Trigonal Sc3Te2Se from first principles

Sc3Te2Se was built from Y3Te2Se (P-3m1) by replacing Y by Sc.

Structure relaxed by PBEsol in our DFT code. Relaxed separately: the hybrid HSE06 (our DFT code), the machine-learned potential PET-OMat-S and r2SCAN (VASP).

Computing times, on virtual CPUs of a shared AMD EPYC server
Method | k-points | One run
PBEsol (our DFT code) | 9×9×3 | 16 s on 1 CPU
r2SCAN (VASP) | 9×9×3 | not given
MS1 (VASP) | 9×9×3 | not given
HSE06 (our DFT code) | 9×9×3 | 36 s on 4 CPUs
RPA@r2SCAN (VASP) | n/a | not given
PET-OMat-S | n/a | under 1 s on 1 CPU
One run is the wall time to compute the 6-atom cell from scratch, at fixed geometry with those k-points, plus any analysis of its bands, orbitals and charges, which differs between methods. The RPA's time for a cell covers about twenty starts of its program, on the primitive cell and several k-meshes, which count as one run.

HSE06 tends to make a metal's bands too wide and its moments too large, so a GGA is often nearer to measurement. The density of states is a broadened average over interpolated bands, and can be 20% or more from the value at the Fermi level itself.

{"space_group": "P-3m1 (No. 164)", "abc_angstrom": [3.99, 3.99, 9.924], "angles": [90, 90, 120], "sites": [["Se", "1b", 0, 0, 0.5], ["Sc", "1a", 0, 0, 0], ["Sc", "2d", 0.3333, 0.6667, 0.3628], ["Te", "2d", 0.6667, 0.3333, 0.1771]]}

Property | PBEsol | HSE06 | PET-OMat-S | r2SCAN
Formation energy (eV/atom) | −1.332 | −1.404 | −1.264 | −1.447
Volume per atom (Å³) | 22.80 | 23.42 | 23.93 | 23.85
Bulk modulus (GPa) | 75 | 73 | 66 | n/a
Density of states at E_F (states/eV per atom) | 0.76 | 0.62 | n/a | 0.78
Shear modulus (GPa) | 35 | 36 | 28 | n/a
Debye temperature from elasticity (K) | 293 | 294 | 263 | n/a
Highest phonon at Γ (cm⁻¹) | 248 | 248 | 228 | 235

It has no band gap in PBEsol, and the states at the Fermi level are mainly Sc d. It has none in HSE06 either.

At 0 K, PBEsol finds no imaginary vibration at the zone centre, though PET-OMat-S finds a vibration that is very soft or unstable. The RPA's numerical error is about 5 meV per atom in a crystal with a clear gap and 15 in one without, or at times three times that, so it doesn't resolve smaller differences. In RPA@r2SCAN (VASP), at the PBEsol geometry and so with some strain energy, this crystal's formation energy from the elements is −1.390 eV/atom.